Relaxed structures: Al4B2As3Sb3

In Al4B2As3Sb3, one Sb atom in 9 (next to 4 Al) was replaced by Sn or Te. All runs used one cell of 36 atoms, in which the atoms and the lattice relaxed.

Al4B2As3Sb3 (P3m1), relaxed in PBEsol (GPAW):
{"group": "P3m1", "cell": {"a": 3.96, "c": 19.848}, "sites": [["Al", "1a", 0, 0, 0.4895], ["Al", "1a", 0, 0, 0.9971], ["Al", "1c", "2/3", "1/3", 0.1873], ["Al", "1c", "2/3", "1/3", 0.6554], ["As", "1a", 0, 0, 0.3655], ["As", "1b", "1/3", "2/3", 0.2304], ["As", "1c", "2/3", "1/3", 0.5326], ["B", "1b", "1/3", "2/3", 0.3349], ["B", "1b", "1/3", "2/3", 0.8272], ["Sb", "1a", 0, 0, 0.8627], ["Sb", "1b", "1/3", "2/3", 0.713], ["Sb", "1c", "2/3", "1/3", 0.0543]]}

Sn substituting for Sb (next to 4 Al) in Al4B2As3Sb3 (P3m1), 1 in 9, relaxed in PBEsol (GPAW):
{"group": "P31m", "cell": {"a": 6.816, "c": 20.017}, "sites": [["Al", "1a", 0, 0, 0.1889], ["Al", "1a", 0, 0, 0.654], ["Al", "2b", "1/3", "2/3", 0.1879], ["Al", "2b", "1/3", "2/3", 0.6543], ["Al", "3c", 0, 0.6666, 0.489], ["Al", "3c", 0, 0.6746, 0.9951], ["As", "1a", 0, 0, 0.5326], ["As", "2b", "1/3", "2/3", 0.5327], ["As", "3c", 0, 0.3336, 0.2322], ["As", "3c", 0, 0.6665, 0.3662], ["B", "3c", 0, 0.333, 0.826], ["B", "3c", 0, 0.3358, 0.3357], ["Sb", "2b", "1/3", "2/3", 0.0546], ["Sb", "3c", 0, 0.333, 0.7128], ["Sb", "3c", 0, 0.6659, 0.8617], ["Sn", "1a", 0, 0, 0.059]]}

Te substituting for Sb (next to 4 Al) in Al4B2As3Sb3 (P3m1), 1 in 9, relaxed in PBEsol (GPAW):
{"group": "P31m", "cell": {"a": 6.857, "c": 19.887}, "sites": [["Al", "1a", 0, 0, 0.1935], ["Al", "1a", 0, 0, 0.6556], ["Al", "2b", "1/3", "2/3", 0.1888], ["Al", "2b", "1/3", "2/3", 0.6551], ["Al", "3c", 0, 0.6608, 0.9941], ["Al", "3c", 0, 0.667, 0.4897], ["As", "1a", 0, 0, 0.5329], ["As", "2b", "1/3", "2/3", 0.5324], ["As", "3c", 0, 0.3355, 0.2316], ["As", "3c", 0, 0.6673, 0.3659], ["B", "3c", 0, 0.3321, 0.3365], ["B", "3c", 0, 0.3336, 0.8261], ["Sb", "2b", "1/3", "2/3", 0.0556], ["Sb", "3c", 0, 0.3339, 0.7122], ["Sb", "3c", 0, 0.668, 0.8601], ["Te", "1a", 0, 0, 0.0561]]}
